HfZrCo6B (P4mm)

This crystal was built from HfZrIr6B (P4mm; itself made from Hf2Ir6B by substitution) by replacing Ir by Co.

Structure relaxed by PBE in the program VASP. Relaxed separately: the machine-learned potential SevenNet-0.

Computing times, on virtual CPUs of a shared server
Method | k-points | One run
PBE (VASP) | 8×8×4 | 3.1 min on 6 CPUs
SevenNet-0 | n/a | under 1 s on 1 CPU
One run is the wall time to compute the 9-atom cell from scratch, at fixed geometry with those k-points, plus any analysis of its bands, orbitals and charges, which differs between methods.

The density of states is a broadened average over interpolated bands, and can be 20% or more from the value at the Fermi level itself. The spins were started parallel, and another order may lie lower.

data_HfZrCo6B
_symmetry_space_group_name_H-M 'P4mm'
_symmetry_Int_Tables_number 99
_cell_length_a 3.848
_cell_length_b 3.848
_cell_length_c 7.346
_cell_angle_alpha 90
_cell_angle_beta 90
_cell_angle_gamma 90
loop_
_atom_site_label
_atom_site_fract_x
_atom_site_fract_y
_atom_site_fract_z
B1 0.5 0.5 0.9967
Zr1 0 0 0.742
Hf1 0 0 0.2587
Co1 0 0.5 0.0041
Co2 0 0.5 0.4989
Co3 0.5 0.5 0.731
Co4 0.5 0.5 0.2658

Formation energy (eV/atom): PBE gives −0.353, SevenNet-0 gives −0.350
Spin moment per atom (μB): PBE gives 0.30
Volume per atom (Å³): PBE gives 12.09, SevenNet-0 gives 12.20
Bulk modulus (GPa): SevenNet-0 gives 184
Density of states at E_F (states/eV per atom): PBE gives 0.68

It has no band gap in PBE, and the states at the Fermi level are mainly Co d.

At 0 K, SevenNet-0 finds a vibration that is very soft or unstable.